Crystal record: SrNiCu2 (R3m)

The starting structure is a calculated one from the Alexandria database (agm003192153).

We optimised the atoms and lattice with plane-wave r2SCAN in our DFT code, keeping the symmetry. For comparison we relaxed it with the hybrid HSE06 (our DFT code) and PBEsol (our DFT code).

Computing times, on virtual CPUs of a shared AMD EPYC server
Method | k-points | One run
r2SCAN (our DFT code) | 11×11×11 | 82 s on 1 CPU
r2SCAN (VASP) | 11×11×11 | not given
PBEsol (our DFT code) | 11×11×11 | 44 s on 1 CPU
LAK (VASP) | 11×11×11 | not given
HSE06 (our DFT code) | 9×9×9 | 2 min on 6 CPUs
RPA@r2SCAN (VASP) | n/a | not given
One run is the wall time to compute the 4-atom cell from scratch, at fixed geometry with those k-points, plus any analysis of its bands, orbitals and charges, which differs between methods. The RPA's time for a cell covers about twenty starts of its program, on the primitive cell and several k-meshes, which count as one run.

The properties listed below are for a state with no moment on Ni. HSE06 tends to make a metal's bands too wide and its moments too large, so a GGA is often nearer to measurement. The density of states is a broadened average over interpolated bands, and can be 20% or more from the value at the Fermi level itself.

data_SrNiCu2
_symmetry_space_group_name_H-M 'R3m'
_symmetry_Int_Tables_number 160
_cell_length_a 4.135
_cell_length_b 4.135
_cell_length_c 15.436
_cell_angle_alpha 90
_cell_angle_beta 90
_cell_angle_gamma 120
loop_
_atom_site_label
_atom_site_fract_x
_atom_site_fract_y
_atom_site_fract_z
Ni1 0 0 0.8143
Cu1 0 0 0.4963
Cu2 0 0 0.1867
Sr1 0 0 0.0001

Property | r2SCAN | HSE06 | PBEsol
Formation energy (eV/atom) | −0.042 | −0.018 | −0.034
Volume per atom (Å³) | 19.05 | 19.56 | 18.59
Bulk modulus (GPa) | n/a | n/a | 69
Density of states at E_F (states/eV per atom) | 0.45 | 0.34 | 0.46
Shear modulus (GPa) | n/a | n/a | 31
Debye temperature from elasticity (K) | n/a | n/a | 283

It has no band gap in r2SCAN. It has none in HSE06 either.

At 0 K, r2SCAN finds no imaginary vibration at the zone centre. The RPA's numerical error is about 5 meV per atom in a crystal with a clear gap and 15 in one without, or at times three times that, so it doesn't resolve smaller differences. Its formation energies count from magnetic elements whose own energies can be 0.1 to 0.2 eV per atom off. In RPA@r2SCAN (VASP), at the r2SCAN geometry, this crystal's formation energy from the elements is −0.036 eV/atom.